BiTaC2 (P3m1)

BiTaC2 was built from BiVC2 (P3m1; itself made from SiC by substitution) by replacing V by Ta.

Method
PBE+D3(BJ): plane-wave DFT (GPAW), gave the structure

Computing times, on virtual CPUs of a shared server
Method | k-points | One run
PBE+D3(BJ) (GPAW) | 11×11×3 | 1.8 min on 2 CPUs
r2SCAN+rVV10 (VASP) | 11×11×3 | not given
One run is the wall time to compute the 8-atom cell from scratch, at fixed geometry with those k-points, plus any analysis of its bands, orbitals and charges, which differs between methods.

A machine-learned potential finds that this structure, once disturbed, distorts and gains at least 46 meV per atom. The density of states is a broadened average over interpolated bands, and can be 20% or more from the value at the Fermi level itself. The formation energy's elemental references include diamond-cubic C.

Structure
Trigonal, P3m1 (No. 156), with a = 3.611 Å, c = 12.130 Å
C 1a (0, 0, 0.7732), 1c (2/3, 1/3, 0.2320), 1b (1/3, 2/3, 0.4184), 1b (1/3, 2/3, 0.0476)
Ta 1c (2/3, 1/3, 0.4065), 1b (1/3, 2/3, 0.2249)
Bi 1a (0, 0, 0.9654), 1b (1/3, 2/3, 0.6841)

Properties
Property | PBE+D3(BJ)
Formation energy (eV/atom) | 0.738
Volume per atom (Å³) | 17.13
Density of states at E_F (states/eV per atom) | 0.37

It has no band gap in PBE+D3(BJ), and the states at the Fermi level are mainly Ta d.

Stability
In PBE+D3(BJ) it is unstable against its elements.